Relaxed structures: Ba2ZnMoO6

Biaxial strain was applied to Ba2ZnMoO6 in the (001) plane. Positive strain is tensile. The atoms and the rest of the lattice relaxed, so that the only stress is the imposed one.

Ba2ZnMoO6 (Fm-3m), -0.75% biaxial strain in the (001) plane, relaxed in PBEsol (VASP):
{"group": "I4/mmm", "cell": {"a": 5.661, "c": 8.134}, "sites": [["Ba", "4d", 0, 0.5, 0.25], ["Mo", "2a", 0, 0, 0], ["O", "4e", 0, 0, 0.2365], ["O", "8h", 0.2395, 0.2395, 0], ["Zn", "2b", 0, 0, 0.5]]}

Ba2ZnMoO6 (Fm-3m), -1.5% biaxial strain in the (001) plane, relaxed in PBEsol (VASP):
{"group": "I4/mmm", "cell": {"a": 5.618, "c": 8.209}, "sites": [["Ba", "4d", 0, 0.5, 0.25], ["Mo", "2a", 0, 0, 0], ["O", "4e", 0, 0, 0.2347], ["O", "8h", 0.2407, 0.2407, 0], ["Zn", "2b", 0, 0, 0.5]]}

Ba2ZnMoO6 (Fm-3m), -2.25% biaxial strain in the (001) plane, relaxed in PBEsol (VASP):
{"group": "I4/mmm", "cell": {"a": 5.575, "c": 8.286}, "sites": [["Ba", "4d", 0, 0.5, 0.25], ["Mo", "2a", 0, 0, 0], ["O", "4e", 0, 0, 0.2329], ["O", "8h", 0.2418, 0.2418, 0], ["Zn", "2b", 0, 0, 0.5]]}

Ba2ZnMoO6 (Fm-3m), -2.25% biaxial strain in the (001) plane, other dimensions held, relaxed in PBEsol (VASP):
{"group": "I4/mmm", "cell": {"a": 5.575, "c": 8.066}, "sites": [["Ba", "4d", 0, 0.5, 0.25], ["Mo", "2a", 0, 0, 0], ["O", "4e", 0, 0, 0.2374], ["O", "8h", 0.2412, 0.2412, 0], ["Zn", "2b", 0, 0, 0.5]]}
